Relaxed structures: NbNiSi

In NbNiSi, one Nb atom in 8 was replaced by Mn, Fe or Ta. All runs used one cell of 24 atoms, in which the atoms and the lattice relaxed.

Mn substituting for Nb in NbNiSi (F-43m), 1 in 8, spin-polarized, relaxed in PBEsol:
{"group": "F-43m", "cell": {"a": 11.198}, "sites": [["Mn", "4d", 0.25, 0.25, 0.75], ["Nb", "4c", 0.25, 0.25, 0.25], ["Nb", "24f", 0, 0, 0.2509], ["Ni", "16e", 0.1242, 0.1242, 0.6242], ["Ni", "16e", 0.1244, 0.1244, 0.1244], ["Si", "4a", 0, 0, 0], ["Si", "4b", 0, 0, 0.5], ["Si", "24g", 0.0043, 0.25, 0.75]]}

Fe substituting for Nb in NbNiSi (F-43m), 1 in 8, spin-polarized, relaxed in PBEsol:
{"group": "F-43m", "cell": {"a": 11.182}, "sites": [["Fe", "4d", 0.25, 0.25, 0.75], ["Nb", "4c", 0.25, 0.25, 0.25], ["Nb", "24f", 0, 0, 0.2501], ["Ni", "16e", 0.1236, 0.1236, 0.6236], ["Ni", "16e", 0.1252, 0.1252, 0.1252], ["Si", "4a", 0, 0, 0], ["Si", "4b", 0, 0, 0.5], ["Si", "24g", 0.0069, 0.25, 0.75]]}

Ta substituting for Nb in NbNiSi (F-43m), 1 in 8, relaxed in PBEsol:
{"group": "F-43m", "cell": {"a": 11.228}, "sites": [["Nb", "4c", 0.25, 0.25, 0.25], ["Nb", "24f", 0, 0, 0.2519], ["Ni", "16e", 0.1239, 0.1239, 0.1239], ["Ni", "16e", 0.1269, 0.1269, 0.6269], ["Si", "4a", 0, 0, 0], ["Si", "4b", 0, 0, 0.5], ["Si", "24g", 0.0003, 0.25, 0.25], ["Ta", "4d", 0.25, 0.25, 0.75]]}
